Relaxed structures from a DFT study of interstitial N in WO3 (P21/c)

They can include metastable forms and reference structures, such as a clean host or a free molecule. Learned potentials proposed many of the starting structures, and made any amorphous part.

A periodic cell (NO48W16, charge -1), relaxed in r2SCAN:
65
Lattice="0 -10.3897 0 10.5708 0 0.0118 5.0934 -5.1948 7.7434" pbc="T T T"
O 1.265 -8.588 0.047
O 4.076 -6.815 0.006
O 9.262 -1.662 0.025
O 3.935 -1.635 0.018
O 9.167 -6.81 0.069
W 6.513 -9.234 1.633
O 2.506 -5.409 1.635
O 7.61 -5.299 1.637
W 6.533 -3.756 1.644
O 2.36 -10.604 1.674
O 7.708 -10.589 1.67
O 10.373 -10.262 1.68
O 4.978 -10.181 1.708
O 10.334 -5.127 1.722
O 5.042 -4.949 1.705
W 1.264 -4.09 1.656
W 1.358 -8.949 1.757
O 3.128 -8.125 2.024
O 8.004 -2.737 2.133
W 3.76 -11.722 2.206
W 9.35 -11.676 2.164
O 7.998 -8.014 2.166
O 5.623 -7.537 2.161
W 4.094 -6.548 2.165
W 8.955 -6.504 2.246
O 2.717 -2.825 2.189
O 10.688 -2.519 2.186
O 5.361 -2.347 2.172
N 10.457 -7.723 2.419
O 11.691 -7.235 2.644
O 6.491 -9.469 3.824
O 11.805 -4.296 3.819
O 9.2 -11.363 3.898
O 3.771 -11.346 3.924
O 11.836 -9.493 3.859
O 3.933 -6.223 3.896
O 6.477 -4.174 3.855
O 8.956 -6.022 3.963
O 10.201 -13.241 5.535
O 12.844 -12.813 5.549
W 6.54 -9.136 5.544
W 11.69 -8.969 5.537
O 10.158 -7.978 5.47
O 12.87 -7.596 5.528
W 11.829 -3.934 5.538
O 4.854 -13.2 5.586
O 7.573 -12.783 5.58
O 4.916 -8.054 5.583
O 7.55 -7.622 5.559
W 6.402 -3.775 5.552
W 9.227 -11.728 6.021
O 5.303 -10.622 6.046
O 10.624 -10.577 6.04
O 7.951 -10.255 6.006
W 14.497 -6.543 6.046
O 10.575 -5.405 6.023
O 13.228 -5.066 6.008
W 14.333 -11.598 6.108
O 13.185 -10.191 6.111
W 9.042 -6.386 6.056
O 5.322 -5.382 6.086
O 7.864 -4.992 6.151
O 11.652 -14.035 7.656
O 6.381 -8.85 7.69
O 11.605 -8.651 7.65

A periodic cell (NO48W16, charge +1, atomic moments summing to 1.6 μB), relaxed in r2SCAN:
65
Lattice="0 -10.3897 0 10.5708 0 0.0118 5.0934 -5.1948 7.7434" pbc="T T T"
O 4.048 -6.814 0.04
O 4.084 -1.613 0.041
O 9.337 -1.594 0.049
O 9.379 -6.828 0.087
O 2.353 -10.683 1.551
O 7.657 -10.649 1.648
W 1.376 -9.162 1.633
O 2.372 -5.453 1.627
O 7.536 -5.42 1.563
W 6.652 -9.149 1.665
W 1.362 -3.961 1.655
W 6.508 -3.764 1.678
O 4.985 -10.157 1.793
O 10.284 -10.137 1.801
O 10.244 -4.966 1.781
O 4.974 -4.946 1.778
O 2.84 -8.077 2.025
O 8.114 -8.024 2.047
W 9 -6.318 2.116
O 2.783 -2.812 2.064
O 8.048 -2.827 2.061
W 9.304 -11.689 2.178
W 3.922 -11.639 2.187
O 5.489 -7.577 2.192
W 4.027 -6.517 2.161
O 10.722 -2.402 2.193
O 5.416 -2.353 2.264
N 10.894 -7.456 2.447
O 11.424 -6.895 3.402
O 11.886 -9.472 3.82
O 6.571 -9.408 3.801
O 6.568 -4.23 3.794
O 11.853 -4.175 3.798
O 3.737 -11.361 3.901
O 9.09 -11.422 3.901
O 3.803 -6.256 3.883
O 8.93 -6.146 3.857
O 4.901 -13.228 5.49
O 10.19 -13.242 5.532
W 11.708 -9.051 5.522
W 6.443 -9.042 5.517
O 4.907 -8.052 5.524
O 10.173 -8.062 5.5
W 6.426 -3.84 5.501
W 11.727 -3.843 5.519
O 7.587 -12.839 5.607
O 12.881 -12.835 5.645
O 12.883 -7.673 5.647
O 7.584 -7.635 5.619
O 10.626 -5.449 5.921
O 5.348 -10.641 5.962
O 10.64 -10.638 5.994
O 5.342 -5.434 5.957
O 13.221 -5.073 6.04
W 9.118 -11.647 6.062
W 14.4 -11.633 6.103
O 7.947 -10.253 6.059
O 13.224 -10.261 6.145
W 14.405 -6.456 6.064
W 9.105 -6.439 6.069
O 7.934 -5.052 6.104
O 6.286 -13.981 7.681
O 11.614 -14.044 7.686
O 6.333 -8.831 7.679
O 11.538 -8.727 7.697

A periodic cell (NO48W16, charge +3), relaxed in r2SCAN:
65
Lattice="0 -10.3897 0 10.5708 0 0.0118 5.0934 -5.1948 7.7434" pbc="T T T"
O 9.168 -6.838 0.05
O 1.383 -3.407 0.004
O 3.947 -1.584 0.013
O 9.282 -1.558 0.049
O 4.102 -6.795 0.065
O 6.127 -8.903 0.176
N 5.035 -9.519 0.346
O 5.021 -9.989 1.548
W 1.113 -9.006 1.647
O 2.423 -5.374 1.626
O 10.306 -4.873 1.608
O 2.414 -10.561 1.704
O 7.652 -10.578 1.698
O 10.284 -10.149 1.728
O 7.678 -5.388 1.735
O 5.021 -4.965 1.736
W 1.341 -3.975 1.745
W 6.401 -3.784 1.658
O 10.775 -7.466 2.042
O 5.465 -2.245 2.01
O 2.827 -7.986 2.08
W 9.182 -6.283 2.128
O 8.094 -2.816 2.1
W 9.253 -11.811 2.2
W 3.736 -11.703 2.16
W 3.998 -6.619 2.203
O 10.803 -2.357 2.22
W 6.852 -9.105 2.317
O 8.238 -8.024 2.348
O 5.549 -7.612 2.34
O 2.826 -2.846 2.306
O 11.77 -4.284 3.748
O 3.952 -11.3 3.848
O 11.803 -9.33 3.772
O 6.492 -4.102 3.775
O 9.097 -11.4 3.898
O 3.78 -6.178 3.888
O 9.232 -6.1 3.861
O 6.538 -9.59 3.998
W 11.684 -3.807 5.443
O 10.161 -13.246 5.538
W 11.839 -9.093 5.511
O 7.568 -7.62 5.521
W 6.557 -3.891 5.518
O 4.907 -13.179 5.572
O 7.594 -12.802 5.618
O 12.825 -12.818 5.551
O 10.171 -8.052 5.568
O 4.891 -8.006 5.604
O 12.85 -7.572 5.587
O 10.622 -10.608 5.945
O 13.23 -10.246 5.935
W 6.393 -8.924 5.878
O 5.265 -5.368 5.941
O 7.927 -5.085 5.915
W 9.219 -6.53 6.016
O 10.665 -5.445 5.958
W 14.484 -11.716 6.078
W 9.103 -11.583 6.092
W 14.311 -6.335 6.089
O 5.316 -10.565 6.196
O 7.932 -10.212 6.156
O 13.143 -4.945 6.164
O 6.368 -14.033 7.654
O 11.666 -8.831 7.665

A periodic cell (NO48W16, atomic moments summing to 0.8 μB), relaxed in r2SCAN:
65
Lattice="0 -10.3897 0 10.5708 0 0.0118 5.0934 -5.1948 7.7434" pbc="T T T"
O 4.021 -6.846 0.027
O 9.313 -1.655 0.032
O 4.093 -1.605 0.048
O 9.331 -6.765 0.081
O 2.428 -10.69 1.621
O 7.699 -10.617 1.627
W 1.282 -9.274 1.619
O 2.374 -5.431 1.614
O 7.649 -5.417 1.634
O 10.294 -10.221 1.71
W 6.763 -9.058 1.675
O 4.981 -5.02 1.724
W 6.487 -3.972 1.652
W 1.446 -3.872 1.659
O 5.053 -10.15 1.802
O 10.245 -4.838 1.762
O 2.767 -8.064 2.082
O 8.118 -7.969 2.085
O 2.841 -2.811 2.072
O 8.047 -2.841 2.107
W 9.21 -11.816 2.19
W 4.072 -11.603 2.19
O 5.439 -7.609 2.203
W 3.922 -6.626 2.174
O 5.465 -2.417 2.215
O 10.742 -2.39 2.215
N 10.781 -7.601 2.255
W 9.262 -6.27 2.264
O 11.116 -6.774 3.178
O 6.592 -9.403 3.812
O 11.83 -9.449 3.805
O 6.535 -4.25 3.814
O 11.882 -4.174 3.809
O 3.836 -11.371 3.912
O 9.078 -11.41 3.896
O 3.779 -6.236 3.882
O 8.806 -6.105 3.964
O 4.903 -13.223 5.546
O 10.196 -13.235 5.517
W 6.427 -9.04 5.526
W 11.696 -9.035 5.512
O 4.89 -8.052 5.499
O 10.165 -8.038 5.516
W 6.425 -3.841 5.52
W 11.73 -3.835 5.526
O 7.588 -12.836 5.579
O 12.884 -12.816 5.636
O 12.852 -7.638 5.605
O 7.571 -7.633 5.662
O 10.615 -5.427 5.927
O 5.364 -10.623 6
O 10.639 -10.643 5.98
O 5.332 -5.444 5.967
W 9.111 -11.64 6.057
W 14.393 -11.622 6.107
O 7.956 -10.245 6.067
O 13.23 -10.225 6.073
W 14.389 -6.455 6.063
W 9.085 -6.423 6.074
O 13.222 -5.057 6.074
O 7.916 -5.029 6.162
O 6.308 -14.015 7.669
O 11.658 -13.98 7.69
O 6.362 -8.779 7.68
O 11.58 -8.805 7.68

A periodic cell (NO48W16, charge +2, atomic moments summing to 0.8 μB), relaxed in r2SCAN:
65
Lattice="0 -10.3897 0 10.5708 0 0.0118 5.0934 -5.1948 7.7434" pbc="T T T"
O 3.97 -1.59 0.022
O 9.301 -1.592 0.049
O 6.145 -8.968 0.146
O 9.276 -6.775 0.055
O 4.018 -6.727 0.069
N 4.876 -9.43 0.321
O 4.957 -9.994 1.598
O 2.378 -10.572 1.715
O 7.703 -10.634 1.709
O 10.283 -10.141 1.728
W 1.104 -8.992 1.675
O 2.383 -5.405 1.665
O 7.655 -5.388 1.733
O 4.981 -4.915 1.747
O 10.289 -4.873 1.726
W 1.345 -3.983 1.713
W 6.379 -3.775 1.69
W 3.741 -11.653 2.142
W 6.789 -9.162 2.113
O 2.832 -8 2.138
O 8.169 -8.032 2.103
O 10.769 -7.474 2.101
W 9.133 -6.308 2.123
O 8.125 -2.841 2.137
O 5.496 -2.227 2.069
W 9.282 -11.841 2.21
W 3.996 -6.627 2.221
O 2.851 -2.842 2.18
O 10.851 -2.336 2.204
O 5.545 -7.532 2.29
O 11.809 -9.352 3.809
O 11.83 -4.185 3.804
O 6.51 -4.138 3.802
O 3.89 -11.351 3.865
O 9.151 -11.415 3.911
O 6.511 -9.481 3.877
O 3.813 -6.172 3.918
O 9.136 -6.2 3.87
W 11.89 -9.104 5.548
W 6.61 -3.911 5.547
W 11.677 -3.792 5.515
O 4.888 -13.224 5.583
O 10.144 -13.246 5.57
O 7.573 -12.767 5.605
O 10.155 -8.079 5.596
O 4.878 -8.024 5.579
O 7.538 -7.577 5.56
O 12.838 -7.555 5.597
O 12.807 -12.785 5.68
W 6.392 -8.941 5.754
O 10.681 -5.47 5.933
O 7.976 -5.04 5.934
O 10.648 -10.624 5.993
O 13.271 -10.214 5.965
W 9.255 -6.572 6.019
O 5.319 -5.391 5.992
W 14.522 -11.755 6.055
W 9.105 -11.563 6.086
O 5.356 -10.601 6.075
O 7.958 -10.165 6.053
W 14.341 -6.325 6.093
O 13.195 -4.939 6.176
O 6.376 -13.991 7.678
O 11.662 -8.804 7.693
O 6.421 -8.725 7.704

A periodic cell (NO48W16, charge +3), relaxed in r2SCAN:
65
Lattice="0 -10.3897 0 10.5708 0 0.0118 5.0934 -5.1948 7.7434" pbc="T T T"
O 3.862 -6.812 0.047
O 4.005 -1.628 0.037
O 9.221 -1.553 0.054
O 1.342 -8.41 0.175
N 0.782 -7.346 0.489
O 2.391 -10.692 1.604
O 5.023 -10.185 1.637
W 6.523 -9.159 1.64
O 10.306 -4.984 1.607
O 5.015 -4.938 1.646
W 1.224 -3.945 1.64
O 10.334 -10.105 1.715
O 7.626 -5.382 1.684
W 6.432 -3.889 1.749
O 7.719 -10.58 1.769
O 10.921 -7.481 1.765
O 2.431 -5.407 1.763
O 5.475 -7.546 2.045
W 9.027 -6.434 2.119
O 10.798 -2.348 2.063
W 3.949 -11.786 2.179
W 9.168 -11.79 2.196
W 11.897 -9.408 2.188
O 8.136 -7.989 2.167
W 3.877 -6.601 2.198
O 8.123 -2.857 2.226
O 2.863 -2.819 2.181
O 5.563 -2.325 2.247
O 2.792 -8.077 2.321
O 6.442 -9.342 3.788
O 9.215 -6.166 3.837
O 6.47 -4.298 3.759
O 11.711 -4.19 3.785
O 9.265 -11.402 3.902
O 3.864 -11.318 3.863
O 11.749 -9.534 3.949
O 3.989 -6.189 3.898
W 6.455 -3.792 5.443
O 4.942 -13.185 5.546
O 7.606 -12.82 5.473
O 12.893 -12.791 5.463
W 6.508 -9.013 5.507
O 7.612 -7.573 5.511
W 11.783 -3.828 5.501
O 10.22 -13.188 5.637
O 4.935 -7.962 5.633
O 10.191 -7.998 5.572
O 12.871 -7.584 5.556
W 11.721 -8.898 5.841
O 7.919 -10.25 5.928
O 13.245 -5.034 5.937
W 14.374 -11.571 6.028
O 5.291 -10.557 6.016
O 13.193 -10.188 6.044
O 10.605 -5.386 6.024
W 9.17 -11.637 6.082
W 9.095 -6.363 6.082
W 14.508 -6.389 6.092
O 7.916 -4.976 6.097
O 10.602 -10.548 6.189
O 5.383 -5.299 6.172
O 11.771 -14.023 7.672
O 14.225 -11.991 7.74
O 6.495 -8.817 7.673
O 11.713 -8.642 7.738

A periodic cell (NO48W16, charge +2, atomic moments summing to 0.8 μB), relaxed in r2SCAN:
65
Lattice="0 -10.3897 0 10.5708 0 0.0118 5.0934 -5.1948 7.7434" pbc="T T T"
O 9.191 -6.781 0.045
O 3.891 -1.588 0.033
O 9.176 -1.618 0.02
O 4.997 -5.059 1.543
O 10.333 -10.203 1.612
W 1.246 -9.183 1.623
W 6.485 -4.031 1.632
O 2.46 -10.553 1.74
O 5.094 -10.23 1.677
W 6.536 -9.165 1.702
O 2.437 -5.392 1.702
O 10.323 -4.993 1.67
W 1.243 -3.986 1.652
O 7.699 -5.388 1.752
O 7.757 -10.588 1.861
W 9.184 -1.442 1.982
O 5.467 -7.578 2.094
O 10.77 -7.575 2.104
O 5.468 -2.416 2.096
O 10.764 -2.358 2.087
W 3.918 -11.803 2.198
O 2.796 -7.984 2.209
W 3.905 -6.582 2.214
W 9.214 -6.598 2.213
O 2.78 -2.818 2.215
O 8.102 -2.831 2.168
O 8.08 -7.999 2.26
O 6.449 -9.42 3.848
O 11.72 -9.383 3.816
O 6.386 -4.214 3.788
O 3.941 -11.413 3.912
O 9.282 -11.416 3.897
O 3.95 -6.162 3.911
O 9.244 -6.191 3.922
O 11.627 -4.132 3.879
O 7.555 -12.737 5.4
W 6.422 -8.992 5.548
W 11.767 -8.968 5.519
O 7.533 -7.588 5.525
O 12.844 -7.529 5.491
W 6.472 -3.774 5.492
O 4.871 -13.236 5.624
O 12.793 -12.757 5.556
O 4.829 -8.043 5.57
O 10.166 -8.029 5.622
W 11.844 -3.888 5.601
W 9.109 -11.427 5.693
O 7.923 -5.024 5.923
O 13.278 -4.992 5.934
O 10.057 -13.298 6.032
O 10.649 -10.605 6.041
O 13.249 -10.184 5.97
W 14.47 -6.457 6.011
W 14.416 -11.607 6.078
O 5.359 -10.602 6.085
O 7.974 -10.125 6.081
W 9.134 -6.418 6.065
O 5.34 -5.431 6.061
O 10.639 -5.412 6.108
N 9.454 -13.479 7.338
O 8.981 -12.263 7.581
O 11.9 -14.077 7.734
O 6.474 -13.995 7.653
O 6.413 -8.773 7.688
O 11.746 -8.809 7.675

A periodic cell (NO48W16, charge +2, atomic moments summing to 0.7 μB), relaxed in r2SCAN:
65
Lattice="0 -10.3897 0 10.5708 0 0.0118 5.0934 -5.1948 7.7434" pbc="T T T"
O 9.264 -6.743 0.095
O 3.971 -1.538 0.099
O 3.953 -6.974 0.158
O 10.317 -10.229 1.464
O 7.754 -10.569 1.575
O 2.423 -5.376 1.649
O 5.012 -5.027 1.601
W 9.217 -1.522 1.591
W 6.56 -9.185 1.668
W 1.19 -9.15 1.651
W 1.271 -3.99 1.669
W 6.462 -3.958 1.672
O 2.437 -10.517 1.8
O 5.059 -10.195 1.805
O 7.711 -5.327 1.798
O 10.316 -4.984 1.795
O 8.022 -7.957 2.13
W 3.925 -6.632 2.15
W 3.882 -11.744 2.237
O 10.71 -7.615 2.161
W 9.17 -6.533 2.231
O 2.751 -2.779 2.164
O 8.067 -2.752 2.171
O 5.441 -2.4 2.159
O 10.723 -2.327 2.17
O 2.749 -7.954 2.309
O 5.434 -7.596 2.276
O 9.159 -10.93 3.799
N 9.192 -9.752 3.817
O 6.449 -4.2 3.834
O 11.805 -4.181 3.85
O 11.631 -9.463 3.851
O 6.64 -9.443 3.855
O 3.866 -6 3.893
O 3.876 -11.453 3.964
O 9.161 -6.269 3.962
O 7.643 -12.747 5.442
O 4.927 -7.981 5.406
O 12.886 -7.615 5.415
O 10.146 -13.129 5.474
W 6.594 -3.825 5.537
W 11.659 -3.766 5.545
O 12.871 -12.822 5.65
W 11.844 -9.062 5.567
W 6.419 -8.991 5.551
O 4.955 -13.221 5.695
O 10.232 -8.016 5.727
O 7.609 -7.628 5.654
W 3.841 -6.299 5.741
O 5.319 -10.564 6.042
O 13.212 -10.249 6.002
O 10.602 -5.355 6.046
O 7.937 -5.029 6
W 14.481 -11.705 6.107
O 10.58 -10.62 6.14
W 9.191 -6.508 6.11
O 5.326 -5.385 6.067
O 13.201 -5.034 6.093
W 9.105 -11.624 6.227
O 7.918 -10.275 6.173
O 14.323 -7.073 7.593
O 11.56 -13.951 7.712
O 6.539 -13.925 7.713
O 6.316 -8.778 7.701
O 11.752 -8.789 7.705

A periodic cell (NO48W16, charge -1), relaxed in r2SCAN:
65
Lattice="0 -10.3897 0 10.5708 0 0.0118 5.0934 -5.1948 7.7434" pbc="T T T"
O 3.991 -6.866 0.131
O 9.283 -6.82 0.071
O 4.009 -1.643 0.088
O 8.874 -1.531 0.156
O 2.45 -10.588 1.701
O 5.044 -10.194 1.704
O 10.317 -10.201 1.706
W 1.253 -9.21 1.695
W 6.465 -9.058 1.71
O 7.768 -5.369 1.716
O 5.069 -5.002 1.69
O 10.358 -5.003 1.691
W 6.571 -3.994 1.702
W 1.182 -3.844 1.676
O 7.719 -10.543 1.811
O 2.444 -5.367 1.771
O 10.725 -2.339 2.075
W 3.959 -11.787 2.217
O 2.805 -8.012 2.246
O 8.107 -7.986 2.185
O 5.492 -7.567 2.199
O 10.801 -7.585 2.221
W 9.257 -6.589 2.225
W 3.812 -6.518 2.177
O 2.798 -2.798 2.207
O 5.495 -2.394 2.228
W 9.077 -11.689 2.287
O 8.074 -2.808 2.343
O 6.619 -9.528 3.79
O 11.759 -9.502 3.843
O 11.762 -4.179 3.816
O 3.88 -11.359 3.92
O 3.928 -6.187 3.925
O 9.18 -6.179 3.929
O 6.491 -4.284 3.869
O 9.231 -11.349 3.998
O 5.09 -8.01 5.266
W 6.492 -9.145 5.501
W 11.743 -9.046 5.544
O 12.861 -7.613 5.454
O 4.942 -13.173 5.582
O 10.228 -13.204 5.64
O 7.627 -12.848 5.599
O 12.884 -12.769 5.598
O 10.226 -8.027 5.611
O 7.673 -7.668 5.584
W 11.8 -3.951 5.568
W 6.446 -3.856 5.576
W 14.472 -6.547 5.948
O 5.346 -10.588 6.019
O 10.622 -5.416 6.027
O 13.232 -4.979 5.998
W 9.196 -11.702 6.136
W 14.354 -11.662 6.092
O 10.668 -10.611 6.146
O 7.996 -10.288 6.076
O 13.265 -10.178 6.085
W 9.082 -6.484 6.104
O 5.344 -5.389 6.106
O 7.95 -5.055 6.102
N 14.698 -7.754 7.353
O 6.41 -13.977 7.734
O 11.704 -13.983 7.725
O 6.498 -8.82 7.695
O 11.75 -8.742 7.748

A periodic cell (NO120W40, charge -1), relaxed in r2SCAN:
161
Lattice="5.0934 -10.3897 7.7434 -10.3788 -5.1948 -7.7494 5.4774 -10.3897 -7.7316" pbc="T T T"
W -3.523 -14.259 -13.729
N -5.006 -12.987 -13.137
O -0.987 -16.579 -11.557
O -3.601 -14.73 -11.611
O -6.345 -11.214 -11.537
O -5.222 -13.196 -9.989
O 0.037 -18.425 -9.9
O -2.554 -18.003 -9.948
W -3.716 -14.223 -9.928
W 1.587 -14.219 -9.95
O 0.056 -13.228 -9.908
O -2.545 -12.833 -9.934
O -2.186 -10.222 -9.466
W -1.058 -22.002 -9.378
O -2.21 -20.588 -9.424
W -1.026 -16.805 -9.399
O -4.795 -15.805 -9.395
O 0.506 -15.824 -9.443
O -2.181 -15.416 -9.388
W -6.319 -11.597 -9.428
W -1.039 -11.628 -9.419
O -4.79 -10.606 -9.42
O -7.501 -10.212 -9.379
O 1.539 -19.214 -7.764
O -3.755 -13.961 -7.796
O 1.547 -13.985 -7.798
O -3.732 -8.782 -7.807
O -1.184 -22.389 -7.674
O -1.066 -17.219 -7.691
O -6.364 -12.054 -7.729
O 4.181 -12.055 -7.69
O -1.129 -12.019 -7.707
O -6.381 -6.82 -7.708
O 2.757 -20.992 -6.072
W 1.516 -19.664 -6.062
O 2.661 -15.783 -6.054
O 5.255 -15.433 -6.08
W -3.805 -14.39 -6.086
W 1.542 -14.321 -6.073
O 2.658 -10.547 -6.058
O 5.333 -10.319 -6.071
O -5.341 -10.182 -6.075
O -0.078 -10.204 -6.082
W 1.443 -9.213 -6.104
W -3.832 -9.137 -6.086
O 0.037 -20.724 -6.035
O -2.629 -15.75 -6.047
O 0.002 -15.414 -6.02
O -2.669 -10.564 -6.028
O -7.936 -5.447 -6.037
O -5.31 -4.971 -6.048
O -2.308 -18.324 -5.6
O 0.387 -18.065 -5.553
O 2.957 -13.151 -5.586
O -4.883 -12.773 -5.564
O 0.338 -12.803 -5.591
O -2.308 -7.969 -5.555
O -4.902 -7.579 -5.614
O 0.346 -7.607 -5.59
W -1.342 -22.094 -5.5
O 2.995 -18.399 -5.544
W -1.063 -16.972 -5.539
W 4.127 -16.983 -5.538
O -2.326 -13.171 -5.533
O 5.646 -12.885 -5.495
W -6.394 -11.766 -5.536
W -1.174 -11.777 -5.537
W 4.246 -11.709 -5.544
O -7.562 -8.034 -5.538
O 2.828 -7.915 -5.53
W -6.488 -6.57 -5.543
W -1.139 -6.571 -5.534
O 1.323 -22.909 -5.126
O 1.451 -19.84 -3.918
O 6.729 -14.665 -3.909
O -3.88 -14.604 -3.895
O 1.455 -14.619 -3.917
O -3.875 -9.421 -3.913
O 1.403 -9.439 -3.943
O -3.834 -4.232 -3.928
O 4.129 -21.828 -3.845
O -1.16 -16.587 -3.819
O 4.105 -16.573 -3.828
O -6.466 -11.369 -3.826
O -1.187 -11.371 -3.823
O 4.123 -11.342 -3.827
O -1.188 -6.181 -3.818
W 1.388 -19.406 -2.212
W 6.663 -19.413 -2.213
O -0.139 -18.408 -2.183
O 5.139 -18.407 -2.192
O -2.737 -18.007 -2.184
O 2.541 -18.007 -2.194
O 7.822 -18.009 -2.185
W -3.909 -14.206 -2.188
W 1.385 -14.206 -2.213
W 6.667 -14.202 -2.214
O -0.145 -13.215 -2.204
O 5.13 -13.199 -2.226
O -2.743 -12.813 -2.164
O 2.537 -12.803 -2.191
W -3.916 -9.027 -2.202
W 1.395 -9.013 -2.238
O -0.136 -8.015 -2.185
O -2.753 -7.634 -2.176
O 2.554 -7.617 -2.24
W 1.386 -3.816 -2.203
O -0.139 -2.804 -2.184
O -2.738 -2.428 -2.196
O -5.436 -13.207 -2.126
O 5.581 -21.015 -1.707
O 8.176 -20.61 -1.664
W -1.223 -16.802 -1.672
W 4.065 -16.806 -1.666
O 0.301 -15.803 -1.69
O 5.58 -15.799 -1.68
O -2.393 -15.405 -1.686
O 2.903 -15.412 -1.701
W -1.208 -11.606 -1.684
W 4.061 -11.618 -1.666
O -5 -10.624 -1.666
O 0.316 -10.605 -1.715
O -2.384 -10.227 -1.688
O 2.904 -10.21 -1.716
W -1.222 -6.43 -1.668
O 0.289 -5.41 -1.677
O -2.385 -5.033 -1.69
O -4.992 -15.789 -1.641
O 6.607 -19.179 -0.067
O 1.36 -13.972 -0.061
O 6.55 -13.891 -0.078
O 1.387 -8.752 -0.075
O 3.994 -17.212 0.041
O -3.911 -13.888 0.034
O -1.199 -12.007 0.027
O 3.988 -12.025 0.041
O -1.294 -6.855 0.036
O 1.335 -3.557 -0.032
O 7.679 -15.663 1.641
W 6.505 -14.255 1.641
W 1.306 -9.128 1.638
O 2.449 -15.788 1.671
O 5.029 -15.341 1.702
W 1.297 -14.38 1.652
O 2.454 -10.583 1.685
O -0.176 -10.175 1.657
O 5.042 -10.171 1.69
O 2.452 -5.417 1.664
W 1.283 -4.017 1.663
O -2.111 -13.368 2.056
O 2.881 -13.219 2.203
O 0.402 -12.706 2.179
O 5.499 -12.709 2.205
W -1.198 -11.817 2.172
W 3.911 -11.743 2.225
O 2.829 -7.992 2.185
O 0.207 -7.593 2.156
O 6.532 -14.599 3.833
O 1.259 -9.424 3.811
O 3.887 -11.34 3.936
W 3.868 -11.614 6.088
